Relaxed structures: PbCdSe2

In PbCdSe2, every Cd atom was replaced by Mg, Zn, Sn or Hg. Each began in the structure of PbCdSe2, and the atoms and the lattice relaxed within its symmetry.

PbCdSe2 (R3m), relaxed in rev-vdW-DF2 (VASP):
{"group": "R3m", "cell": {"a": 4.237, "c": 23.42}, "sites": [["Cd", "3a", 0, 0, 0.9508], ["Pb", "3a", 0, 0, 0.1043], ["Se", "3a", 0, 0, 0.6651], ["Se", "3a", 0, 0, 0.8375]]}

PbCdSe2 (R3m), relaxed in LDA (CP2K):
{"group": "R3m", "cell": {"a": 4.145, "c": 22.962}, "sites": [["Cd", "3a", 0, 0, 0.9509], ["Pb", "3a", 0, 0, 0.1046], ["Se", "3a", 0, 0, 0.6652], ["Se", "3a", 0, 0, 0.837]]}

PbMgSe2 (R3m), relaxed in rev-vdW-DF2 (VASP):
{"group": "R3m", "cell": {"a": 4.179, "c": 23.114}, "sites": [["Mg", "3a", 0, 0, 0.0476], ["Pb", "3a", 0, 0, 0.8951], ["Se", "3a", 0, 0, 0.1599], ["Se", "3a", 0, 0, 0.3396]]}

PbMgSe2 (R3m), relaxed in LDA (CP2K):
{"group": "R3m", "cell": {"a": 4.107, "c": 22.728}, "sites": [["Mg", "3a", 0, 0, 0.0478], ["Pb", "3a", 0, 0, 0.8954], ["Se", "3a", 0, 0, 0.1616], ["Se", "3a", 0, 0, 0.3375]]}

PbZnSe2 (R3m), relaxed in rev-vdW-DF2 (VASP):
{"group": "R3m", "cell": {"a": 4.077, "c": 22.824}, "sites": [["Pb", "3a", 0, 0, 0.1055], ["Se", "3a", 0, 0, 0.6565], ["Se", "3a", 0, 0, 0.8433], ["Zn", "3a", 0, 0, 0.9524]]}

PbZnSe2 (R3m), relaxed in LDA (CP2K):
{"group": "R3m", "cell": {"a": 3.985, "c": 22.371}, "sites": [["Pb", "3a", 0, 0, 0.894], ["Se", "3a", 0, 0, 0.1569], ["Se", "3a", 0, 0, 0.3441], ["Zn", "3a", 0, 0, 0.0473]]}

PbSnSe2 (R3m), unstable to distortion according to a learned potential, relaxed in rev-vdW-DF2 (VASP):
{"group": "R3m", "cell": {"a": 4.072, "c": 28.12}, "sites": [["Pb", "3a", 0, 0, 0.1061], ["Se", "3a", 0, 0, 0.6718], ["Se", "3a", 0, 0, 0.8294], ["Sn", "3a", 0, 0, 0.9504]]}

PbSnSe2 (R3m), unstable to distortion according to a learned potential, relaxed in LDA (CP2K):
{"group": "R3m", "cell": {"a": 3.929, "c": 28.167}, "sites": [["Pb", "3a", 0, 0, 0.8939], ["Se", "3a", 0, 0, 0.1717], ["Se", "3a", 0, 0, 0.3278], ["Sn", "3a", 0, 0, 0.049]]}

PbHgSe2 (R3m), relaxed in rev-vdW-DF2 (VASP):
{"group": "R3m", "cell": {"a": 4.258, "c": 23.389}, "sites": [["Hg", "3a", 0, 0, 0.9497], ["Pb", "3a", 0, 0, 0.1034], ["Se", "3a", 0, 0, 0.6679], ["Se", "3a", 0, 0, 0.8367]]}

PbHgSe2 (R3m), relaxed in LDA (CP2K):
{"group": "R3m", "cell": {"a": 4.159, "c": 22.922}, "sites": [["Hg", "3a", 0, 0, 0.0499], ["Pb", "3a", 0, 0, 0.8961], ["Se", "3a", 0, 0, 0.1634], ["Se", "3a", 0, 0, 0.3329]]}

PbZnSe2 (R3m), held on the lattice of PbCdSe2, relaxed in rev-vdW-DF2 (VASP):
{"group": "R3m", "cell": {"a": 4.237, "c": 23.424}, "sites": [["Pb", "3a", 0, 0, 0.8905], ["Se", "3a", 0, 0, 0.1573], ["Se", "3a", 0, 0, 0.3474], ["Zn", "3a", 0, 0, 0.047]]}

PbZnSe2 (R3m), held on the lattice of PbCdSe2, relaxed in LDA (CP2K):
{"group": "R3m", "cell": {"a": 4.145, "c": 22.963}, "sites": [["Pb", "3a", 0, 0, 0.8901], ["Se", "3a", 0, 0, 0.1573], ["Se", "3a", 0, 0, 0.3484], ["Zn", "3a", 0, 0, 0.0465]]}
